Relaxed structures: CsPb2F5

In CsPb2F5, every Cs atom was replaced by Na, K, Rb or Tl. Each began in the structure of CsPb2F5, and the atoms and the lattice relaxed within its symmetry.

CsPb2F5 (I4/mmm), relaxed in rev-vdW-DF2 (Quantum ESPRESSO):
{"group": "I4/mmm", "cell": {"a": 4.751, "c": 13.864}, "sites": [["Cs", "2a", 0, 0, 0], ["F", "2b", 0, 0, 0.5], ["F", "8g", 0, 0.5, 0.1401], ["Pb", "4e", 0, 0, 0.3317]]}

CsPb2F5 (I4/mmm), relaxed in vdW-DF3-opt2 (Quantum ESPRESSO):
{"group": "I4/mmm", "cell": {"a": 4.737, "c": 13.745}, "sites": [["Cs", "2a", 0, 0, 0], ["F", "2b", 0, 0, 0.5], ["F", "8g", 0, 0.5, 0.1403], ["Pb", "4e", 0, 0, 0.3306]]}

CsPb2F5 (I4/mmm), relaxed in r2SCAN+rVV10 (VASP):
{"group": "I4/mmm", "cell": {"a": 4.705, "c": 13.427}, "sites": [["Cs", "2a", 0, 0, 0], ["F", "2b", 0, 0, 0.5], ["F", "8g", 0, 0.5, 0.1408], ["Pb", "4e", 0, 0, 0.3271]]}

CsPb2F5 (I4/mmm), relaxed in LDA (SIESTA):
{"group": "I4/mmm", "cell": {"a": 4.644, "c": 13.043}, "sites": [["Cs", "2a", 0, 0, 0], ["F", "2b", 0, 0, 0.5], ["F", "8g", 0, 0.5, 0.1415], ["Pb", "4e", 0, 0, 0.3227]]}

NaPb2F5 (I4/mmm), unstable to distortion according to a learned potential, relaxed in vdW-DF3-opt2 (Quantum ESPRESSO):
{"group": "I4/mmm", "cell": {"a": 4.542, "c": 13.302}, "sites": [["F", "2b", 0, 0, 0.5], ["F", "8g", 0, 0.5, 0.1205], ["Na", "2a", 0, 0, 0], ["Pb", "4e", 0, 0, 0.3325]]}

NaPb2F5 (I4/mmm), unstable to distortion according to a learned potential, relaxed in r2SCAN+rVV10 (VASP):
{"group": "I4/mmm", "cell": {"a": 4.483, "c": 12.999}, "sites": [["F", "2b", 0, 0, 0.5], ["F", "8g", 0, 0.5, 0.119], ["Na", "2a", 0, 0, 0], ["Pb", "4e", 0, 0, 0.3298]]}

KPb2F5 (I4/mmm), unstable to distortion according to a learned potential, relaxed in vdW-DF3-opt2 (Quantum ESPRESSO):
{"group": "I4/mmm", "cell": {"a": 4.619, "c": 13.306}, "sites": [["F", "2b", 0, 0, 0.5], ["F", "8g", 0, 0.5, 0.1289], ["K", "2a", 0, 0, 0], ["Pb", "4e", 0, 0, 0.3301]]}

KPb2F5 (I4/mmm), unstable to distortion according to a learned potential, relaxed in r2SCAN+rVV10 (VASP):
{"group": "I4/mmm", "cell": {"a": 4.577, "c": 13.006}, "sites": [["F", "2b", 0, 0, 0.5], ["F", "8g", 0, 0.5, 0.1286], ["K", "2a", 0, 0, 0], ["Pb", "4e", 0, 0, 0.327]]}

RbPb2F5 (I4/mmm), relaxed in vdW-DF3-opt2 (Quantum ESPRESSO):
{"group": "I4/mmm", "cell": {"a": 4.672, "c": 13.466}, "sites": [["F", "2b", 0, 0, 0.5], ["F", "8g", 0, 0.5, 0.1339], ["Pb", "4e", 0, 0, 0.3301], ["Rb", "2a", 0, 0, 0]]}

RbPb2F5 (I4/mmm), relaxed in r2SCAN+rVV10 (VASP):
{"group": "I4/mmm", "cell": {"a": 4.633, "c": 13.134}, "sites": [["F", "2b", 0, 0, 0.5], ["F", "8g", 0, 0.5, 0.1339], ["Pb", "4e", 0, 0, 0.3266], ["Rb", "2a", 0, 0, 0]]}

TlPb2F5 (I4/mmm), unstable to distortion according to a learned potential, relaxed in vdW-DF3-opt2 (Quantum ESPRESSO):
{"group": "I4/mmm", "cell": {"a": 4.69, "c": 13.368}, "sites": [["F", "2b", 0, 0, 0.5], ["F", "8g", 0, 0.5, 0.1353], ["Pb", "4e", 0, 0, 0.3294], ["Tl", "2a", 0, 0, 0]]}

TlPb2F5 (I4/mmm), unstable to distortion according to a learned potential, relaxed in r2SCAN+rVV10 (VASP):
{"group": "I4/mmm", "cell": {"a": 4.648, "c": 13.013}, "sites": [["F", "2b", 0, 0, 0.5], ["F", "8g", 0, 0.5, 0.1348], ["Pb", "4e", 0, 0, 0.3258], ["Tl", "2a", 0, 0, 0]]}

TlPb2F5 (I4/mmm), unstable to distortion according to a learned potential, relaxed in LDA (SIESTA):
{"group": "I4/mmm", "cell": {"a": 4.598, "c": 12.596}, "sites": [["F", "2b", 0, 0, 0.5], ["F", "8g", 0, 0.5, 0.1363], ["Pb", "4e", 0, 0, 0.3203], ["Tl", "2a", 0, 0, 0]]}

TlPb2F5 (I4/mmm), held on the lattice of CsPb2F5, relaxed in rev-vdW-DF2 (Quantum ESPRESSO):
{"group": "I4/mmm", "cell": {"a": 4.75, "c": 13.859}, "sites": [["F", "2b", 0, 0, 0.5], ["F", "8g", 0, 0.5, 0.1341], ["Pb", "4e", 0, 0, 0.3351], ["Tl", "2a", 0, 0, 0]]}

TlPb2F5 (I4/mmm), held on the lattice of CsPb2F5, relaxed in vdW-DF3-opt2 (Quantum ESPRESSO):
{"group": "I4/mmm", "cell": {"a": 4.737, "c": 13.746}, "sites": [["F", "2b", 0, 0, 0.5], ["F", "8g", 0, 0.5, 0.1343], ["Pb", "4e", 0, 0, 0.334], ["Tl", "2a", 0, 0, 0]]}

TlPb2F5 (I4/mmm), held on the lattice of CsPb2F5, relaxed in r2SCAN+rVV10 (VASP):
{"group": "I4/mmm", "cell": {"a": 4.705, "c": 13.427}, "sites": [["F", "2b", 0, 0, 0.5], ["F", "8g", 0, 0.5, 0.1338], ["Pb", "4e", 0, 0, 0.3311], ["Tl", "2a", 0, 0, 0]]}
